Relaxed structures: Ge2S3Se

In a sheet of Ge2S3Se, one Se atom in 6 was replaced by P or As. All runs used one cell of 36 atoms, in which the atoms and the in-plane lattice relaxed.

P substituting for Se in a sheet of Ge2S3Se, 1 in 6, relaxed in PBEsol (GPAW):
36
Lattice="0 -11.9969 0 10.0974 5.9985 0 0 0 15.9272" pbc="T T F"
S 0 -9.876 6.32
S 1.709 -1.052 6.434
S 8.389 4.946 6.434
S 3.365 -9.986 6.479
S 1.7 -6.964 6.538
S 0 -3.968 6.548
S 3.383 -3.99 6.522
S 6.733 -3.987 6.479
S 8.398 -0.965 6.538
S 6.715 2.009 6.522
S 5.058 -7.005 6.551
S 5.039 -1.006 6.551
Ge 1.602 -10.972 7.705
Ge 8.496 -4.974 7.705
Ge 0 -7.988 7.881
Ge 3.362 -8.001 7.935
Ge 1.689 -4.958 7.927
Ge 5.079 -4.967 7.895
Ge 0 -1.953 7.924
Ge 3.345 -2.014 7.916
Ge 6.736 -2.002 7.935
Ge 5.019 1.031 7.895
Ge 8.409 1.04 7.927
Ge 6.753 3.984 7.916
S 1.653 -9.035 9.233
S 8.445 -3.036 9.233
P 0 -11.975 9.298
S 1.696 -3.02 9.307
S 5.066 -3.02 9.296
S 5.032 2.979 9.296
S 8.401 2.979 9.307
Se 0 -6.043 9.483
Se 3.43 -6.01 9.487
Se 6.873 -6.046 9.471
Se 3.224 -0.048 9.471
Se 6.667 -0.012 9.487

As substituting for Se in a sheet of Ge2S3Se, 1 in 6, relaxed in PBEsol (GPAW):
36
Lattice="0 -12.0459 0 10.0858 6.0229 0 0 0 15.9272" pbc="T T F"
S 0 -9.934 6.275
S 6.692 -4.006 6.446
S 3.394 2.017 6.446
S 1.701 -6.983 6.506
S 0 -3.995 6.546
S 3.343 -3.97 6.504
S 1.655 -1.046 6.481
S 8.385 -0.96 6.506
S 6.743 2.053 6.504
S 8.431 4.977 6.481
S 5.131 -6.999 6.578
S 4.955 -0.976 6.578
Ge 1.624 -10.979 7.648
Ge 8.462 -4.956 7.648
Ge 0 -8.006 7.837
Ge 4.999 -4.935 7.822
Ge 5.087 1.088 7.822
Ge 3.38 -8.019 7.922
Ge 1.679 -5.007 7.919
Ge 6.706 -1.996 7.922
Ge 8.406 1.016 7.919
Ge 0 -2.024 7.985
Ge 3.292 -1.999 7.974
Ge 6.794 4.024 7.974
S 1.63 -9.085 9.182
S 8.456 -3.062 9.182
S 1.7 -3.119 9.329
S 5.045 -3.039 9.29
S 8.386 2.904 9.329
S 5.041 2.984 9.29
Se 0 -6.088 9.455
Se 7.175 -6.077 9.534
Se 3.48 -6.039 9.473
Se 2.911 -0.054 9.534
As 0 -0.019 9.533
Se 6.605 -0.016 9.473
